Relaxed structures: Ag2In2Te3Se

In Ag2In2Te3Se, every In atom was replaced by Sc or Y. Each began in the structure of Ag2In2Te3Se, and the atoms and the lattice relaxed within its symmetry.

Ag2Sc2Te3Se (Pc), relaxed in PBEsol (GPAW):
{"group": "Pc", "cell": {"a": 7.312, "b": 7.65, "c": 11.366, "beta": 129.06}, "sites": [["Ag", "2a", 0.6239, 0.3539, 0.6242], ["Ag", "2a", 0.8871, 0.1288, 0.3858], ["Sc", "2a", 0.095, 0.3204, 0.1077], ["Sc", "2a", 0.3898, 0.1699, 0.8761], ["Se", "2a", 0.7296, 0.1852, 0.8661], ["Te", "2a", 0.253, 0.1675, 0.3788], ["Te", "2a", 0.5035, 0.3123, 0.1383], ["Te", "2a", 0.9965, 0.3329, 0.6229]]}

Ag2Sc2Te3Se (Pc), relaxed in r2SCAN (VASP):
{"group": "Pc", "cell": {"a": 7.395, "b": 7.813, "c": 11.575, "beta": 129.21}, "sites": [["Ag", "2a", 0.6274, 0.3425, 0.6298], ["Ag", "2a", 0.8767, 0.1376, 0.3783], ["Sc", "2a", 0.099, 0.3234, 0.1117], ["Sc", "2a", 0.3896, 0.1704, 0.8749], ["Se", "2a", 0.7387, 0.1809, 0.8756], ["Te", "2a", 0.2524, 0.1628, 0.3765], ["Te", "2a", 0.4955, 0.3207, 0.1298], ["Te", "2a", 0.9991, 0.3337, 0.6235]]}

Ag2Sc2Te3Se (Pc), held on the lattice of Ag2In2Te3Se, relaxed in HSE06 (VASP):
{"group": "Pc", "cell": {"a": 7.386, "b": 7.811, "c": 11.64, "beta": 128.89}, "sites": [["Ag", "2a", 0.6335, 0.1583, 0.63], ["Ag", "2a", 0.8823, 0.3614, 0.3788], ["Sc", "2a", 0.1257, 0.1765, 0.1132], ["Sc", "2a", 0.3609, 0.329, 0.8754], ["Se", "2a", 0.0147, 0.3162, 0.8774], ["Te", "2a", 0.2468, 0.1665, 0.6241], ["Te", "2a", 0.4968, 0.3377, 0.374], ["Te", "2a", 0.761, 0.1811, 0.1271]]}

Ag2Sc2Te3Se (Pc), held on the lattice of Ag2In2Te3Se, relaxed in PBEsol (GPAW):
{"group": "Pc", "cell": {"a": 7.294, "b": 7.71, "c": 11.48, "beta": 129.13}, "sites": [["Ag", "2a", 0.6282, 0.1505, 0.6281], ["Ag", "2a", 0.8844, 0.3681, 0.3823], ["Sc", "2a", 0.1253, 0.1775, 0.111], ["Sc", "2a", 0.3631, 0.3318, 0.8764], ["Se", "2a", 0.0043, 0.3153, 0.8689], ["Te", "2a", 0.2453, 0.1691, 0.6214], ["Te", "2a", 0.5045, 0.3323, 0.3785], ["Te", "2a", 0.7666, 0.1838, 0.1335]]}

Ag2Sc2Te3Se (Pc), held on the lattice of Ag2In2Te3Se, relaxed in r2SCAN (VASP):
{"group": "Pc", "cell": {"a": 7.385, "b": 7.798, "c": 11.628, "beta": 129.01}, "sites": [["Ag", "2a", 0.6333, 0.1581, 0.6312], ["Ag", "2a", 0.8809, 0.3627, 0.3784], ["Sc", "2a", 0.1255, 0.1761, 0.1125], ["Sc", "2a", 0.3618, 0.3303, 0.8756], ["Se", "2a", 0.0126, 0.3173, 0.8755], ["Te", "2a", 0.246, 0.1682, 0.6226], ["Te", "2a", 0.4996, 0.3353, 0.3757], ["Te", "2a", 0.762, 0.1801, 0.1284]]}
